Relaxed structures: Rh2CuAl3

In Rh2CuAl3, a fraction x of the Rh atoms was replaced by Pt. Every composition used one cell of 12 atoms with 4 of these sites, and the atoms and the lattice relaxed.

Rh2CuAl3 (P4/mmm), relaxed in N12 (VASP):
{"group": "P4/mmm", "cell": {"a": 2.941, "c": 9.031}, "sites": [["Al", "1d", 0.5, 0.5, 0.5], ["Al", "2h", 0.5, 0.5, 0.1644], ["Cu", "1a", 0, 0, 0], ["Rh", "2g", 0, 0, 0.3309]]}

Rh2CuAl3 (P4/mmm), relaxed in LDA (VASP):
{"group": "P4/mmm", "cell": {"a": 2.934, "c": 8.916}, "sites": [["Al", "1d", 0.5, 0.5, 0.5], ["Al", "2h", 0.5, 0.5, 0.1642], ["Cu", "1a", 0, 0, 0], ["Rh", "2g", 0, 0, 0.3308]]}

Rh2CuAl3 (P4/mmm), relaxed in r2SCAN+SOC (our DFT code):
{"group": "P4/mmm", "cell": {"a": 2.959, "c": 8.991}, "sites": [["Al", "1d", 0.5, 0.5, 0.5], ["Al", "2h", 0.5, 0.5, 0.1651], ["Cu", "1a", 0, 0, 0], ["Rh", "2g", 0, 0, 0.3311]]}

Rh2CuAl3 (P4/mmm), relaxed in HSE06 (our DFT code):
{"group": "P4/mmm", "cell": {"a": 2.954, "c": 9.024}, "sites": [["Al", "1d", 0.5, 0.5, 0.5], ["Al", "2h", 0.5, 0.5, 0.1676], ["Cu", "1a", 0, 0, 0], ["Rh", "2g", 0, 0, 0.3323]]}

Rh2CuAl3 (P4/mmm), relaxed in HSEsol (our DFT code):
{"group": "P4/mmm", "cell": {"a": 2.935, "c": 8.959}, "sites": [["Al", "1d", 0.5, 0.5, 0.5], ["Al", "2h", 0.5, 0.5, 0.1669], ["Cu", "1a", 0, 0, 0], ["Rh", "2g", 0, 0, 0.3321]]}

PtRh3Cu2Al6 (I4mm), relaxed in PBEsol (our DFT code):
{"group": "I4mm", "cell": {"a": 4.187, "c": 18.134}, "sites": [["Al", "4b", 0, 0.5, 0.0806], ["Al", "4b", 0, 0.5, 0.2524], ["Al", "4b", 0, 0.5, 0.4172], ["Cu", "2a", 0, 0, 0.5004], ["Cu", "2a", 0, 0, 0.9967], ["Pt", "2a", 0, 0, 0.166], ["Rh", "2a", 0, 0, 0.3362], ["Rh", "2a", 0, 0, 0.6657], ["Rh", "2a", 0, 0, 0.8346]]}

PtRh3Cu2Al6 (I4mm), relaxed in r2SCAN+SOC (our DFT code):
{"group": "I4mm", "cell": {"a": 4.193, "c": 18.16}, "sites": [["Al", "4b", 0, 0.5, 0.0808], ["Al", "4b", 0, 0.5, 0.2523], ["Al", "4b", 0, 0.5, 0.4172], ["Cu", "2a", 0, 0, 0.5004], ["Cu", "2a", 0, 0, 0.9968], ["Pt", "2a", 0, 0, 0.1659], ["Rh", "2a", 0, 0, 0.336], ["Rh", "2a", 0, 0, 0.6658], ["Rh", "2a", 0, 0, 0.8346]]}

PtRhCuAl3 (I4/mmm), relaxed in PBEsol (our DFT code):
{"group": "I4/mmm", "cell": {"a": 4.266, "c": 17.771}, "sites": [["Al", "4d", 0, 0.5, 0.25], ["Al", "8g", 0, 0.5, 0.0816], ["Cu", "2a", 0, 0, 0], ["Cu", "2b", 0, 0, 0.5], ["Pt", "4e", 0, 0, 0.1674], ["Rh", "4e", 0, 0, 0.3377]]}

PtRhCuAl3 (I4/mmm), relaxed in LDA (VASP):
{"group": "I4/mmm", "cell": {"a": 4.241, "c": 17.645}, "sites": [["Al", "4d", 0, 0.5, 0.25], ["Al", "8g", 0, 0.5, 0.0812], ["Cu", "2a", 0, 0, 0], ["Cu", "2b", 0, 0, 0.5], ["Pt", "4e", 0, 0, 0.1673], ["Rh", "4e", 0, 0, 0.338]]}

PtRhCuAl3 (I4/mmm), relaxed in r2SCAN+SOC (our DFT code):
{"group": "I4/mmm", "cell": {"a": 4.268, "c": 17.818}, "sites": [["Al", "4d", 0, 0.5, 0.25], ["Al", "8g", 0, 0.5, 0.0816], ["Cu", "2a", 0, 0, 0], ["Cu", "2b", 0, 0, 0.5], ["Pt", "4e", 0, 0, 0.1673], ["Rh", "4e", 0, 0, 0.3375]]}

PtRhCuAl3 (I4/mmm), relaxed in HSE06 (our DFT code):
{"group": "I4/mmm", "cell": {"a": 4.281, "c": 17.816}, "sites": [["Al", "4d", 0, 0.5, 0.25], ["Al", "8g", 0, 0.5, 0.083], ["Cu", "2a", 0, 0, 0], ["Cu", "2b", 0, 0, 0.5], ["Pt", "4e", 0, 0, 0.1681], ["Rh", "4e", 0, 0, 0.3375]]}

PtRhCuAl3 (I4/mmm), relaxed in HSEsol (our DFT code):
{"group": "I4/mmm", "cell": {"a": 4.247, "c": 17.725}, "sites": [["Al", "4d", 0, 0.5, 0.25], ["Al", "8g", 0, 0.5, 0.0826], ["Cu", "2a", 0, 0, 0], ["Cu", "2b", 0, 0, 0.5], ["Pt", "4e", 0, 0, 0.1676], ["Rh", "4e", 0, 0, 0.3372]]}

Pt3RhCu2Al6 (I4mm), relaxed in PBEsol (our DFT code):
{"group": "I4mm", "cell": {"a": 4.334, "c": 17.501}, "sites": [["Al", "4b", 0, 0.5, 0.0805], ["Al", "4b", 0, 0.5, 0.2517], ["Al", "4b", 0, 0.5, 0.4182], ["Cu", "2a", 0, 0, 0.5014], ["Cu", "2a", 0, 0, 0.9971], ["Pt", "2a", 0, 0, 0.1611], ["Pt", "2a", 0, 0, 0.3355], ["Pt", "2a", 0, 0, 0.6681], ["Rh", "2a", 0, 0, 0.8363]]}

Pt3RhCu2Al6 (I4mm), relaxed in r2SCAN+SOC (our DFT code):
{"group": "I4mm", "cell": {"a": 4.332, "c": 17.573}, "sites": [["Al", "4b", 0, 0.5, 0.0806], ["Al", "4b", 0, 0.5, 0.2516], ["Al", "4b", 0, 0.5, 0.4181], ["Cu", "2a", 0, 0, 0.5013], ["Cu", "2a", 0, 0, 0.9972], ["Pt", "2a", 0, 0, 0.161], ["Pt", "2a", 0, 0, 0.3354], ["Pt", "2a", 0, 0, 0.6683], ["Rh", "2a", 0, 0, 0.8362]]}

Pt2CuAl3 (P4/mmm), relaxed in LDA (VASP):
{"group": "P4/mmm", "cell": {"a": 3.096, "c": 8.544}, "sites": [["Al", "1d", 0.5, 0.5, 0.5], ["Al", "2h", 0.5, 0.5, 0.1594], ["Cu", "1a", 0, 0, 0], ["Pt", "2g", 0, 0, 0.3277]]}

Pt2CuAl3 (P4/mmm), relaxed in r2SCAN+SOC (our DFT code):
{"group": "P4/mmm", "cell": {"a": 3.108, "c": 8.652}, "sites": [["Al", "1d", 0.5, 0.5, 0.5], ["Al", "2h", 0.5, 0.5, 0.161], ["Cu", "1a", 0, 0, 0], ["Pt", "2g", 0, 0, 0.3285]]}
